Relaxed structures: ZrRu3C

In ZrRu3C, one Zr atom in 8 was replaced by Mo or Ta. All runs used one cell of 40 atoms, in which the atoms and the lattice relaxed.

ZrRu3C (Pm-3m), relaxed in r2SCAN:
{"group": "Pm-3m", "cell": {"a": 4.072}, "sites": [["C", "1b", 0.5, 0.5, 0.5], ["Ru", "3c", 0, 0.5, 0.5], ["Zr", "1a", 0, 0, 0]]}

ZrRu3C (Pm-3m), relaxed in HSE06:
{"group": "Pm-3m", "cell": {"a": 4.047}, "sites": [["C", "1b", 0.5, 0.5, 0.5], ["Ru", "3c", 0, 0.5, 0.5], ["Zr", "1a", 0, 0, 0]]}

Mo substituting for Zr in ZrRu3C (Pm-3m), 1 in 8, relaxed in r2SCAN:
{"group": "Pm-3m", "cell": {"a": 8.128}, "sites": [["C", "8g", 0.2506, 0.2506, 0.2506], ["Mo", "1a", 0, 0, 0], ["Ru", "12i", 0, 0.2432, 0.2432], ["Ru", "12j", 0.249, 0.249, 0.5], ["Zr", "1b", 0.5, 0.5, 0.5], ["Zr", "3c", 0, 0.5, 0.5], ["Zr", "3d", 0, 0, 0.5]]}

Mo substituting for Zr in ZrRu3C (Pm-3m), 1 in 8, relaxed in PBEsol:
{"group": "Pm-3m", "cell": {"a": 8.082}, "sites": [["C", "8g", 0.2506, 0.2506, 0.2506], ["Mo", "1a", 0, 0, 0], ["Ru", "12i", 0, 0.2435, 0.2435], ["Ru", "12j", 0.249, 0.249, 0.5], ["Zr", "1b", 0.5, 0.5, 0.5], ["Zr", "3c", 0, 0.5, 0.5], ["Zr", "3d", 0, 0, 0.5]]}

Mo substituting for Zr in ZrRu3C (Pm-3m), 1 in 8, relaxed in HSE06:
{"group": "Pm-3m", "cell": {"a": 8.076}, "sites": [["C", "8g", 0.2505, 0.2505, 0.2505], ["Mo", "1a", 0, 0, 0], ["Ru", "12i", 0, 0.2432, 0.2432], ["Ru", "12j", 0.2491, 0.2491, 0.5], ["Zr", "1b", 0.5, 0.5, 0.5], ["Zr", "3c", 0, 0.5, 0.5], ["Zr", "3d", 0, 0, 0.5]]}

Ta substituting for Zr in ZrRu3C (Pm-3m), 1 in 8, relaxed in r2SCAN:
{"group": "Pm-3m", "cell": {"a": 8.132}, "sites": [["C", "8g", 0.2505, 0.2505, 0.2505], ["Ru", "12i", 0, 0.2456, 0.2456], ["Ru", "12j", 0.2493, 0.2493, 0.5], ["Ta", "1a", 0, 0, 0], ["Zr", "1b", 0.5, 0.5, 0.5], ["Zr", "3c", 0, 0.5, 0.5], ["Zr", "3d", 0, 0, 0.5]]}

Ta substituting for Zr in ZrRu3C (Pm-3m), 1 in 8, relaxed in PBEsol:
{"group": "Pm-3m", "cell": {"a": 8.086}, "sites": [["C", "8g", 0.2504, 0.2504, 0.2504], ["Ru", "12i", 0, 0.246, 0.246], ["Ru", "12j", 0.2493, 0.2493, 0.5], ["Ta", "1a", 0, 0, 0], ["Zr", "1b", 0.5, 0.5, 0.5], ["Zr", "3c", 0, 0.5, 0.5], ["Zr", "3d", 0, 0, 0.5]]}

Ta substituting for Zr in ZrRu3C (Pm-3m), 1 in 8, relaxed in HSE06:
{"group": "Pm-3m", "cell": {"a": 8.082}, "sites": [["C", "8g", 0.2504, 0.2504, 0.2504], ["Ru", "12i", 0, 0.246, 0.246], ["Ru", "12j", 0.2493, 0.2493, 0.5], ["Ta", "1a", 0, 0, 0], ["Zr", "1b", 0.5, 0.5, 0.5], ["Zr", "3c", 0, 0.5, 0.5], ["Zr", "3d", 0, 0, 0.5]]}
